Relaxed structures: Ge4SSe2Te

In Ge4SSe2Te, one Te atom in 4 was replaced by I or Bi. All runs used one cell of 32 atoms, in which the atoms and the lattice relaxed.

Ge4SSe2Te (Pm), relaxed in r2SCAN+rVV10 (VASP):
{"group": "Pm", "cell": {"a": 4.585, "b": 3.841, "c": 10.97, "beta": 90.63}, "sites": [["Ge", "1a", 0.1214, 0, 0.8689], ["Ge", "1a", 0.3484, 0, 0.3899], ["Ge", "1b", 0.6105, 0.5, 0.6147], ["Ge", "1b", 0.9283, 0.5, 0.1416], ["S", "1b", 0.015, 0.5, 0.3573], ["Se", "1a", 0.9781, 0, 0.6414], ["Se", "1b", 0.4873, 0.5, 0.8411], ["Te", "1a", 0.5109, 0, 0.1451]]}

Ge4SSe2Te (Pm), relaxed in rev-vdW-DF2 (VASP):
{"group": "Pm", "cell": {"a": 4.477, "b": 3.912, "c": 11.025, "beta": 90.72}, "sites": [["Ge", "1a", 0.1241, 0, 0.8708], ["Ge", "1a", 0.3446, 0, 0.3905], ["Ge", "1b", 0.6082, 0.5, 0.6149], ["Ge", "1b", 0.9302, 0.5, 0.1406], ["S", "1b", 0.9992, 0.5, 0.3585], ["Se", "1a", 0.9917, 0, 0.6388], ["Se", "1b", 0.5054, 0.5, 0.8445], ["Te", "1a", 0.4966, 0, 0.1415]]}

Ge4SSe2Te (Pm), relaxed in LDA (CP2K):
{"group": "Pm", "cell": {"a": 4.36, "b": 3.842, "c": 10.67, "beta": 90.61}, "sites": [["Ge", "1a", 0.1245, 0, 0.874], ["Ge", "1a", 0.3432, 0, 0.3968], ["Ge", "1b", 0.6063, 0.5, 0.6091], ["Ge", "1b", 0.9336, 0.5, 0.1393], ["S", "1b", 0.997, 0.5, 0.3609], ["Se", "1a", 0.9912, 0, 0.6364], ["Se", "1b", 0.507, 0.5, 0.8433], ["Te", "1a", 0.4972, 0, 0.1403]]}

I substituting for Te in Ge4SSe2Te (Pm), 1 in 4, relaxed in r2SCAN+rVV10 (VASP):
32
Lattice="9.1669 0 0.0475 4.5834 -7.632 0.0237 4.525 0 -10.9676" pbc="T T T"
Ge 9.228 -5.631 -9.392
Te 6.8 -3.786 -9.402
Te 11.383 -3.846 -9.379
Ge 13.811 -2.001 -9.368
Ge 9.414 -1.922 -9.358
Te 11.401 0 -9.403
Ge 13.997 -5.71 -9.334
I 6.716 0 -9.338
S 4.454 -1.908 -7.053
S 9.037 -5.724 -7.03
S 13.738 -5.669 -6.953
S 9.154 -1.963 -6.977
Ge 7.53 -3.801 -6.671
Ge 2.911 0 -6.736
Ge 12.113 -3.831 -6.647
Ge 7.82 0 -6.192
Ge 6.429 -5.664 -4.238
Ge 10.929 -5.736 -4.184
Ge 11.012 -1.968 -4.214
Ge 6.345 -1.896 -4.208
Se 4.662 -3.806 -3.943
Se 9.245 -3.826 -3.92
Se 4.631 0 -3.949
Se 9.304 0 -3.944
Se 2.328 -1.904 -1.764
Se 6.912 -5.728 -1.74
Se 11.479 -5.718 -1.71
Se 6.895 -1.914 -1.733
Ge 4.04 0 -1.457
Ge 4.028 -3.803 -1.437
Ge 8.612 -3.828 -1.413
Ge 8.547 0 -1.394

I substituting for Te in Ge4SSe2Te (Pm), 1 in 4, relaxed in rev-vdW-DF2 (VASP):
32
Lattice="8.9774 0 0.102 4.4887 -7.7939 0.051 4.3663 0 -10.9795" pbc="T T T"
Ge 9.019 -5.759 -9.376
Te 6.723 -3.862 -9.414
Te 11.212 -3.932 -9.363
Ge 9.208 -1.977 -9.37
I 6.667 0 -9.366
Te 11.222 0 -9.384
Ge 13.697 -5.817 -9.319
Ge 13.508 -2.035 -9.325
S 8.928 -5.845 -6.979
S 9.028 -1.988 -6.955
S 4.439 -1.949 -7.03
S 13.517 -5.806 -6.904
Ge 2.898 0 -6.68
Ge 7.42 -3.887 -6.592
Ge 11.909 -3.907 -6.541
Ge 7.647 0 -6.241
Ge 6.232 -5.798 -4.22
Ge 10.652 -5.848 -4.16
Ge 10.721 -1.996 -4.169
Ge 6.164 -1.946 -4.211
Se 4.457 -3.896 -3.973
Se 4.433 0 -3.986
Se 8.945 -3.898 -3.922
Se 9.012 0 -3.915
Se 6.628 -5.85 -1.681
Se 6.594 -1.956 -1.678
Se 2.14 -1.944 -1.732
Se 11.083 -5.838 -1.627
Ge 3.836 -3.888 -1.383
Ge 3.871 0 -1.433
Ge 8.325 -3.906 -1.332
Ge 8.25 0 -1.267

I substituting for Te in Ge4SSe2Te (Pm), 1 in 4, relaxed in LDA (CP2K):
32
Lattice="8.71 0 0.0717 4.355 -7.7129 0.0359 4.2689 0 -10.6601" pbc="T T T"
Te 6.536 -3.817 -9.168
Ge 13.286 -5.751 -9.086
Ge 8.734 -5.706 -9.12
Te 10.891 -3.896 -9.132
Ge 8.931 -1.962 -9.122
Ge 13.089 -2.007 -9.084
I 6.495 0 -9.134
Te 10.894 0 -9.141
S 8.697 -5.787 -6.765
S 8.782 -1.965 -6.752
S 4.342 -1.926 -6.801
S 13.137 -5.748 -6.716
Ge 2.852 0 -6.411
Ge 7.244 -3.852 -6.349
Ge 11.599 -3.861 -6.313
Ge 7.423 0 -6.08
Ge 6.055 -5.746 -4.159
Ge 6.007 -1.928 -4.159
Ge 10.362 -5.785 -4.123
Ge 10.41 -1.967 -4.123
Se 4.346 -3.859 -3.889
Se 8.701 -3.854 -3.853
Se 4.333 0 -3.907
Se 8.763 0 -3.824
Se 6.446 -5.793 -1.657
Se 2.091 -1.92 -1.693
Se 6.403 -1.937 -1.657
Se 10.758 -5.775 -1.621
Ge 3.782 0 -1.389
Ge 8.084 -3.867 -1.289
Ge 3.729 -3.846 -1.325
Ge 8.014 0 -1.214

Bi substituting for Te in Ge4SSe2Te (Pm), 1 in 4, relaxed in r2SCAN+rVV10 (VASP):
32
Lattice="9.0405 0 0.0597 4.5202 -7.6642 0.0298 4.4525 0 -11.1246" pbc="T T T"
Bi 6.742 0 -9.761
Te 6.693 -3.882 -9.521
Te 11.214 -3.782 -9.491
Ge 13.806 -5.789 -9.352
Ge 9.336 -5.703 -9.414
Ge 13.856 -1.961 -9.384
Ge 9.286 -1.875 -9.382
Te 11.218 0 -9.408
S 8.989 -5.729 -7.064
S 4.469 -1.936 -7.093
S 13.429 -5.752 -7.017
S 8.909 -1.912 -7.047
Ge 7.302 0 -6.926
Ge 7.396 -3.844 -6.769
Ge 11.916 -3.82 -6.739
Ge 2.95 0 -6.738
Ge 6.248 -5.754 -4.256
Ge 10.804 -5.755 -4.21
Ge 6.283 -1.909 -4.24
Ge 10.769 -1.91 -4.226
Se 4.576 -3.83 -3.974
Se 4.588 0 -4.002
Se 9.096 -3.834 -3.945
Se 9.084 0 -3.932
Se 6.803 -5.736 -1.769
Se 2.282 -1.929 -1.799
Se 11.325 -5.758 -1.703
Se 6.804 -1.906 -1.732
Ge 3.973 -3.842 -1.479
Ge 3.948 0 -1.483
Ge 8.493 -3.822 -1.449
Ge 8.505 0 -1.435

Bi substituting for Te in Ge4SSe2Te (Pm), 1 in 4, relaxed in rev-vdW-DF2 (VASP):
32
Lattice="8.8809 0 0.0731 4.4404 -7.7895 0.0366 4.3575 0 -11.144" pbc="T T T"
Bi 6.651 0 -9.809
Te 6.637 -3.946 -9.563
Te 11.077 -3.844 -9.527
Ge 13.568 -5.888 -9.378
Ge 9.163 -5.789 -9.438
Ge 13.603 -2.001 -9.401
Ge 9.128 -1.902 -9.414
Te 11.09 0 -9.444
S 8.902 -5.819 -7.055
S 4.462 -1.971 -7.091
S 13.251 -5.852 -7.006
S 8.81 -1.937 -7.043
Ge 7.179 0 -6.929
Ge 7.288 -3.899 -6.752
Ge 11.728 -3.89 -6.715
Ge 2.926 0 -6.726
Ge 6.117 -5.855 -4.261
Ge 10.615 -5.847 -4.201
Ge 6.175 -1.943 -4.237
Ge 10.558 -1.935 -4.225
Se 4.445 0 -4.056
Se 4.421 -3.895 -4.01
Se 8.862 -3.895 -3.974
Se 8.834 0 -3.948
Se 2.157 -1.956 -1.765
Se 6.598 -5.834 -1.729
Se 6.584 -1.939 -1.681
Se 11.024 -5.851 -1.644
Ge 3.871 -3.904 -1.455
Ge 3.864 0 -1.482
Ge 8.311 -3.886 -1.419
Ge 8.318 0 -1.39

Bi substituting for Te in Ge4SSe2Te (Pm), 1 in 4, relaxed in LDA (CP2K):
32
Lattice="8.6627 0 0.0731 4.3313 -7.6421 0.0365 4.2478 0 -10.8039" pbc="T T T"
Bi 6.477 0 -9.478
Te 6.475 -3.863 -9.285
Ge 8.922 -5.684 -9.162
Te 10.806 -3.779 -9.249
Te 10.821 0 -9.181
Ge 13.234 -5.769 -9.102
Ge 13.253 -1.959 -9.125
Ge 8.903 -1.873 -9.138
S 4.362 -1.94 -6.857
S 12.941 -5.751 -6.767
S 8.694 -5.702 -6.82
S 8.609 -1.891 -6.804
Ge 7.008 0 -6.646
Ge 7.117 -3.817 -6.478
Ge 2.862 0 -6.46
Ge 11.449 -3.825 -6.441
Ge 5.969 -5.746 -4.187
Ge 6.033 -1.905 -4.161
Ge 10.3 -1.896 -4.151
Ge 10.364 -5.737 -4.124
Se 4.337 0 -3.955
Se 4.31 -3.82 -3.915
Se 8.641 -3.822 -3.879
Se 8.607 0 -3.857
Se 6.418 -5.723 -1.686
Se 2.086 -1.919 -1.723
Se 10.742 -5.741 -1.601
Se 6.411 -1.901 -1.638
Ge 3.766 -3.827 -1.384
Ge 3.753 0 -1.401
Ge 8.098 -3.815 -1.347
Ge 8.114 0 -1.323
